MnFe2 (C2/m)

The starting structure is that of Fe (Fm-3m), with 1/3 of the Fe replaced by Mn in one ordered arrangement.

PBEsol: plane-wave DFT (VASP), gave the structure
MACE-MPA-0: machine-learned potential, relaxed for itself

Computing times, on virtual CPUs of a shared server
Method | k-points | One run
PBEsol (VASP) | 12×12×9 | 3.5 min on 12 CPUs
MACE-MPA-0 | n/a | under 1 s on 1 CPU
One run is the wall time to compute the 6-atom cell from scratch, at fixed geometry with those k-points, plus any analysis of its bands, orbitals and charges, which differs between methods.

The density of states is a broadened average over interpolated bands, and can be 20% or more from the value at the Fermi level itself. The formation energy's elemental references include antiferromagnetic fcc Mn. Bulk MnFe2 was computed with one antiparallel order, which can lower its symmetry. At its relaxed geometry under PBEsol, the parallel order ends about 30 meV per magnetic atom higher, and no other order was tried. The k-mesh alone can make changes of about 3% in the density of states, so its trend here is hardly resolved.

The crystal is monoclinic (C2/m). Its 6-atom cell in extended XYZ format, in Å:
6
Lattice="0 0 3.4406 1.3021 3.6838 -1.7203 -4.9001 -0.0006 0" pbc="T T T"
Mn 0 0 0
Mn -2.45 0 0
Fe 0.064 2.44 0
Fe -1.212 1.243 1.72
Fe -2.386 2.44 0
Fe -3.662 1.243 1.72

At 0 K, MACE-MPA-0 finds no imaginary vibration in a supercell of 48 atoms.

Method | Formation energy (eV/atom) | Volume per atom (Å³) | Bulk modulus (GPa) | Density of states within 0.4 eV of E_F (states/eV per atom)
PBEsol | −0.012 | 10.35 | n/a | 1.16
MACE-MPA-0 | 0.046 | 10.66 | 128 | n/a

It has no band gap in PBEsol, and the states at the Fermi level are mainly Fe d and Mn d. The force field MEAM disagrees on the volume per atom, giving 12.01 Å³.